Relaxed structures: TiTaAl4

One point defect at a time was put into TiTaAl4: Al vacancy (site 1 of 4); Ti vacancy; Ti-on-Ta antisite. The perfect cell has 24 atoms. Its lattice was held, and the atoms relaxed.

A neutral Al vacancy (site 1 of 4) in TiTaAl4 (Imma), 24-atom cell, relaxed in PBEsol (VASP):
23
Lattice="-3.933 3.9309 0 -3.933 -3.9309 0 -1.9665 -1.9654 12.1788" pbc="T T T"
Al -5.9 0.983 0.979
Ta -3.933 -0.983 1.108
Ta -3.933 2.948 1.106
Al -3.968 -2.947 3.021
Al -5.899 -1.002 3.016
Al -1.967 -0.963 3.016
Al -3.898 0.982 3.021
Ti -7.866 -0.983 4.932
Ti -3.933 -0.983 4.941
Al -5.9 -2.948 5.147
Al -5.9 0.983 5.108
Al -3.93 -2.95 7.018
Al -3.936 0.984 7.018
Ti -5.897 -0.98 7.23
Ti -1.97 -0.986 7.23
Al -5.9 -2.948 9.115
Al -7.866 -0.983 9.107
Al -5.9 0.983 9.116
Al -3.933 -0.983 9.17
Ta -5.83 -4.915 11.072
Ta -5.969 -0.982 11.072
Al -7.866 -3.058 11.336
Al -3.934 -2.838 11.336

A neutral Ti vacancy in TiTaAl4 (Imma), 24-atom cell, relaxed in PBEsol (VASP):
23
Lattice="-3.933 3.9309 0 -3.933 -3.9309 0 -1.9665 -1.9654 12.1788" pbc="T T T"
Al -5.887 0.991 0.923
Al -1.979 0.974 0.923
Ta -3.95 -0.992 1.189
Ta -3.916 2.958 1.189
Al -3.933 -2.948 3.112
Al -5.9 -0.983 3.133
Al -1.967 -0.983 3.07
Al -3.933 0.983 3.099
Ti -7.916 -0.987 4.982
Ti -3.883 -0.978 4.982
Al -5.898 -2.933 5.181
Al -5.901 0.967 5.181
Al -3.933 -2.948 7.055
Al -3.933 0.983 7.055
Ti -1.967 -0.983 7.221
Al -5.9 -2.922 9.035
Al -5.899 0.957 9.035
Al -7.856 -0.982 9.056
Al -3.943 -0.983 9.056
Ta -5.9 -4.914 11.025
Ta -5.9 -0.983 10.95
Al -7.866 -2.948 11.233
Al -3.933 -2.948 11.229

A neutral Ti-on-Ta antisite in TiTaAl4 (Imma), 24-atom cell, relaxed in PBEsol (VASP):
24
Lattice="-3.933 3.9309 0 -3.933 -3.9309 0 -1.9665 -1.9654 12.1788" pbc="T T T"
Al -5.9 0.983 0.94
Al -1.967 0.983 0.94
Ta -3.933 -0.983 1.175
Ti -3.933 2.948 1.169
Al -3.933 -2.955 3.077
Al -5.906 -0.983 3.06
Al -1.96 -0.983 3.06
Al -3.933 0.989 3.077
Ti -7.866 -0.983 4.943
Ti -3.933 -0.983 4.946
Al -5.9 -2.948 5.157
Al -5.9 0.983 5.156
Al -3.934 -2.948 7.018
Al -3.933 0.982 7.018
Ti -5.9 -0.983 7.23
Ti -1.966 -0.983 7.23
Al -5.9 -2.948 9.096
Al -7.866 -0.983 9.108
Al -3.933 -0.983 9.108
Al -5.9 0.983 9.094
Ta -5.899 -4.917 11.01
Ta -5.9 -0.979 11.01
Al -7.874 -2.948 11.26
Al -3.925 -2.948 11.26
